Relaxed structures: TaNbN2

The Nb and Ta atoms of TaNbN2 were arranged in different patterns on the sites that they share. All patterns used one cell of 12 atoms with 6 of these sites, and the atoms and the lattice relaxed.

TaNbN2 (Pmm2), Pmm2 order with 17% unlike pairs, relaxed in PBE (VASP):
{"group": "Pmm2", "cell": {"a": 2.891, "b": 2.957, "c": 15.357}, "sites": [["N", "1a", 0, 0, 0.2224], ["N", "1a", 0, 0, 0.5568], ["N", "1a", 0, 0, 0.8887], ["N", "1b", 0, 0.5, 0.0543], ["N", "1b", 0, 0.5, 0.3891], ["N", "1b", 0, 0.5, 0.7221], ["Nb", "1c", 0.5, 0, 0.3335], ["Nb", "1d", 0.5, 0.5, 0.1671], ["Nb", "1d", 0.5, 0.5, 0.5001], ["Ta", "1c", 0.5, 0, 0.6663], ["Ta", "1c", 0.5, 0, 0.9999], ["Ta", "1d", 0.5, 0.5, 0.8331]]}

TaNbN2 (Pmm2), Pmm2 order with 50% unlike pairs, relaxed in PBE (VASP):
{"group": "Pmm2", "cell": {"a": 2.89, "b": 2.957, "c": 5.12}, "sites": [["N", "1a", 0, 0, 0.6665], ["N", "1b", 0, 0.5, 0.1594], ["Nb", "1d", 0.5, 0.5, 0.4973], ["Ta", "1c", 0.5, 0, 0.9954]]}

TaNbN2 (Pmm2), Pmm2 order with 33% unlike pairs, relaxed in PBE (VASP):
{"group": "Pmm2", "cell": {"a": 2.891, "b": 2.956, "c": 15.361}, "sites": [["N", "1a", 0, 0, 0.2211], ["N", "1a", 0, 0, 0.5532], ["N", "1a", 0, 0, 0.8875], ["N", "1b", 0, 0.5, 0.0532], ["N", "1b", 0, 0.5, 0.3889], ["N", "1b", 0, 0.5, 0.7221], ["Nb", "1c", 0.5, 0, 0.3322], ["Nb", "1c", 0.5, 0, 0.6658], ["Nb", "1d", 0.5, 0.5, 0.1658], ["Ta", "1c", 0.5, 0, 0.9987], ["Ta", "1d", 0.5, 0.5, 0.4985], ["Ta", "1d", 0.5, 0.5, 0.8317]]}
